Hexagonal Ta2TiN3 from first principles

This crystal was modelled from Ta2NbN3 (P63/mmc; itself made from TaN by substitution) by replacing Nb by Ti.

How was it computed?
The DFT code relaxed the cell in r2SCAN, with the DFT code's soft PAW datasets, plane waves to 500 eV, Gaussian smearing of 0.1 eV. A copy was also relaxed with PBEsol.

Computing times, on virtual CPUs of a shared Intel Xeon server
Method | k-points | One run
r2SCAN | 12×12×2 | 72 s on 1 CPU
PBEsol | 12×12×2 | 42 s on 1 CPU
r2SCAN+SOC | 12×12×2 | 3 min on 1 CPU
HSE06 | 11×11×2 | 98 s on 4 CPUs
PBEsol+DMFT (w2dynamics) | 16×16×2 | not given
One run is the wall time to compute the 12-atom cell from scratch, at fixed geometry with those k-points, plus any analysis of its bands, orbitals and charges, which differs between methods. DMFT's k-points and times are for primitive cells, which can have fewer atoms, and one run covers its bands and all the iterations of its loop.

The resistivity is only the part that phonons cause in a perfect, ordered crystal, by the Boltzmann equation with harmonic phonons and no thermal expansion. In tests, half of 74 compounds measured 1.1 to 2 times r2SCAN's value, or 1.2 to 2.1 times PBEsol's, in part from their defects. A quarter measured more, carbides often several times as much, and a few about a third less than was computed. Spin-orbit coupling is left out, and can matter with Ta: in tests with Ta, W, Re, Ir and Pt, leaving it out put the resistivity 4 to 36% low. The mean over directions is the inverse of the mean conductivity, and is near a polycrystal's value.

Where are the atoms?
data_Ta2TiN3
_symmetry_space_group_name_H-M 'P63/mmc'
_symmetry_Int_Tables_number 194
_cell_length_a 2.915
_cell_length_b 2.915
_cell_length_c 17.032
_cell_angle_alpha 90
_cell_angle_beta 90
_cell_angle_gamma 120
loop_
_atom_site_label
_atom_site_fract_x
_atom_site_fract_y
_atom_site_fract_z
N1 0.6667 0.3333 0.25
N2 0.3333 0.6667 0.079
Ti1 0 0 0
Ta1 0 0 0.1637

What does the calculation predict?
Method | Formation energy (eV/atom) | Volume per atom (Å³) | Resistivity from phonons at 300 K (mean over directions), in μΩ cm | Bulk modulus (GPa)
r2SCAN | −1.253 | 10.44 | n/a | n/a
PBEsol | −1.291 | 10.29 | 39.9 | 326

It has no band gap in r2SCAN, and the states at the Fermi level are mainly Ti d and Ta d. It has none in HSE06 either. Dynamical mean-field theory (PBEsol+DMFT in w2dynamics; U = 4.6 eV and J = 0.57 eV on Ti d; a static U of 6 eV on N p) describes the paramagnet at 600 K. Such results depend on U and J, and some true Mott insulators stay metals. The paramagnet is a Fermi liquid. It has a mass enhancement of 1.1 and no large unscreened d moment.

What is known of its stability?
At 0 K, PBEsol finds no imaginary vibration in a supercell of 600 atoms.